Relaxed structures: La8PtAu2

Films of La8PtAu2 with (110) faces were cut to different thicknesses. Each has the bulk's composition, and bare surfaces. Indices refer to the conventional cell of the ordered crystal (C2/m). The in-plane lattice was held at the bulk's, and all atoms relaxed.

La8PtAu2 (C2/m), relaxed in PBEsol:
{"group": "C2/m", "cell": {"a": 18.862, "b": 5.203, "c": 6.888, "beta": 109.57}, "sites": [["Au", "4i", 0.1686, 0.5, 0.7353], ["La", "4i", 0.0186, 0.5, 0.7909], ["La", "4i", 0.0902, 0, 0.4653], ["La", "4i", 0.1686, 0, 0.0126], ["La", "4i", 0.2029, 0.5, 0.3306], ["Pt", "2a", 0, 0, 0]]}

The (110) surface of La8PtAu2 (C2/m), 5.0 Å film, relaxed in r2SCAN:
11
Lattice="7.0557 0.0305 0 -3.1938 9.5024 0 0 0 17.8068" pbc="T T F"
La 1.093 0.036 6.798
La 2.82 6.372 7.416
La -0.648 4.167 7.554
Au -0.678 7.214 8.083
La 1.37 9.482 8.575
Pt 0.006 1.502 8.903
La 2.505 3.054 9.232
Au 4.553 5.323 9.724
La -2.533 8.339 10.253
La 1.055 6.164 10.39
La 5.976 2.998 11.009

The (110) surface of La8PtAu2 (C2/m), 5.0 Å film, relaxed in PBEsol:
11
Lattice="6.8884 -0.0004 0 -3.1586 9.259 0 0 0 17.8068" pbc="T T F"
La 1.068 0.081 6.758
La -0.672 4.007 7.534
La 2.775 6.225 7.474
Au -0.795 7.01 8.032
La 1.221 9.201 8.687
Pt 0 1.461 8.903
La 2.508 2.979 9.12
Au 4.525 5.171 9.774
La 0.954 5.956 10.333
La -2.487 8.174 10.272
La 5.82 2.841 11.048

The (110) surface of La8PtAu2 (C2/m), 10.0 Å film, relaxed in r2SCAN:
22
Lattice="7.0557 0.0305 0 -3.1938 9.5024 0 0 0 22.7995" pbc="T T F"
La 0.916 0.255 6.668
La 2.675 6.431 7.266
Au -0.371 7.391 7.581
La -0.945 4.42 7.921
La 2.625 3.161 8.327
Pt 0.139 1.642 8.971
La 1.339 9.501 8.959
La -2.228 8.085 9.839
Au 4.197 5.221 10.415
La 1.225 5.771 10.407
La 5.39 2.614 11.215
La 1.686 1.921 11.584
La 2.656 8.267 12.393
Au -0.316 8.817 12.384
La -0.947 5.922 12.961
Pt -0.12 2.863 13.828
La 2.543 4.537 13.84
La 4.45 1.374 14.472
La 0.964 0.085 14.879
Au 4.253 6.647 15.218
La 1.206 7.607 15.533
La -0.897 4.25 16.131

The (110) surface of La8PtAu2 (C2/m), 10.0 Å film, relaxed in PBEsol:
22
Lattice="6.8884 -0.0004 0 -3.1586 9.259 0 0 0 22.7995" pbc="T T F"
La 0.941 0.199 6.697
La 2.618 6.27 7.295
Au -0.439 7.138 7.606
La -0.97 4.238 7.948
La 2.582 3.051 8.415
Pt 0.119 1.538 8.974
La 1.179 9.21 9.067
La -2.283 7.853 9.883
La 1.109 5.62 10.363
Au 4.045 5.009 10.5
La 5.262 2.441 11.221
La 1.626 1.942 11.578
Au -0.316 8.633 12.3
La 2.621 8.021 12.436
La -0.876 5.789 12.916
La 2.551 4.432 13.732
Pt -0.119 2.845 13.825
La 4.306 1.332 14.385
La 0.97 0.145 14.852
Au 4.168 6.503 15.193
La 1.111 7.371 15.504
La -0.941 4.184 16.103

The (110) surface of La8PtAu2 (C2/m), 15.0 Å film, relaxed in r2SCAN:
33
Lattice="7.0557 0.0305 0 -3.1938 9.5024 0 0 0 27.7922" pbc="T T F"
La 1.008 0.241 6.661
La 2.674 6.441 7.169
Au -0.351 7.345 7.593
La -0.999 4.368 7.871
La 2.625 3.192 8.376
La 4.521 0.048 8.929
Pt 0.135 1.623 8.933
La -2.269 8.058 9.814
La 1.176 5.827 10.293
Au 4.201 5.212 10.444
La 5.519 2.657 11.278
La 1.692 1.928 11.541
Au -0.29 8.797 12.255
La 2.649 8.235 12.357
La -0.981 5.967 13.03
La 2.72 4.595 13.407
Pt 0.013 3.003 13.896
La 4.362 1.442 14.385
La 1.007 0.04 14.762
La 1.238 7.305 15.435
Au 4.178 6.742 15.537
La 5.389 4.109 16.251
La 1.562 3.381 16.515
Au 2.88 0.825 17.348
La 5.906 0.21 17.499
La -0.899 7.451 17.979
Pt -0.109 4.383 18.859
La 2.561 5.99 18.864
La 4.456 2.845 19.416
La 1.025 1.638 19.921
Au 4.239 8.195 20.199
La 1.213 9.098 20.624
La -0.982 5.766 21.131

The (110) surface of La8PtAu2 (C2/m), 15.0 Å film, relaxed in PBEsol:
33
Lattice="6.8884 -0.0004 0 -3.1586 9.259 0 0 0 27.7922" pbc="T T F"
La 1.001 0.191 6.724
La 2.641 6.252 7.327
Au -0.399 7.093 7.631
La -1.013 4.174 7.889
La 2.577 3.055 8.457
Pt 0.098 1.555 8.985
La 1.189 9.246 9.04
La -2.272 7.849 9.869
La 0.997 5.586 10.324
Au 4.03 5.025 10.508
La 5.309 2.491 11.314
La 1.604 1.918 11.574
Au -0.276 8.59 12.217
La 2.631 7.952 12.356
La -0.954 5.805 13.06
La 2.657 4.491 13.429
Pt 0 2.922 13.896
La 4.231 1.353 14.363
La 0.954 0.039 14.732
La 1.099 7.151 15.437
Au 4.006 6.513 15.575
La 5.284 3.926 16.218
La 1.579 3.352 16.478
Au 2.858 0.819 17.284
La 5.891 0.258 17.468
La -0.887 7.254 17.923
Pt -0.099 4.289 18.807
La 2.54 5.857 18.752
La 4.311 2.788 19.335
La 1.012 1.67 19.903
Au 4.128 8.01 20.161
La 1.088 8.851 20.466
La -1.001 5.653 21.068
